Computed properties of NbW3Mo2 (P4/mmm)

The starting structure is that of Mo (Im-3m), with 1/2 of the Mo replaced by W and 1/6 of the Mo replaced by Nb in one ordered arrangement.

Method
The geometry is from r2SCAN (our DFT code, 500 eV cutoff) under symmetry constraints. Values from PBEsol (our DFT code) and the machine-learned potential PET-OMat-S follow a separate relaxation.

Computing times, on virtual CPUs of a shared AMD EPYC server
Method | k-points | One run
r2SCAN (our DFT code) | 13×13×4 | 44 s on 1 CPU
r2SCAN (VASP) | 13×13×4 | not given
PBEsol (our DFT code) | 13×13×4 | 27 s on 1 CPU
r2SCAN+SOC (our DFT code) | 13×13×4 | 78 s on 1 CPU
HSE06 (our DFT code) | 12×12×4 | 33 s on 8 CPUs
PET-OMat-S | n/a | under 1 s on 1 CPU
One run is the wall time to compute the 6-atom cell from scratch, at fixed geometry with those k-points, plus any analysis of its bands, orbitals and charges, which differs between methods.

The density of states is a broadened average over interpolated bands, and can be 20% or more from the value at the Fermi level itself.

Structure
The crystal is tetragonal (P4/mmm). Its primitive cell in POSCAR format:
NbW3Mo2
1.0
3.1797 0 0
0 3.1797 0
0 0 9.5612
Nb Mo W
1 2 3
Direct
0 0 0.5
0.5 0.5 0.6713
0.5 0.5 0.3287
0 0 0.8341
0 0 0.1659
0.5 0.5 0

Properties
Property | r2SCAN | PBEsol | PET-OMat-S
Formation energy (eV/atom) | −0.062 | −0.063 | −0.057
Volume per atom (Å³) | 16.11 | 15.82 | 16.35
Bulk modulus (GPa) | n/a | 284 | 259
Density of states at E_F (states/eV per atom) | 0.44 | 0.47 | n/a
Shear modulus (GPa) | n/a | 132 | 115
Debye temperature from elasticity (K) | n/a | 397 | 373
Highest phonon at Γ (cm⁻¹) | n/a | 263 | 253

It has no band gap in r2SCAN, and the states at the Fermi level are mainly Mo d and W d. It has none in HSE06 either.

Stability
At 0 K, PBEsol finds no imaginary vibration at the zone centre.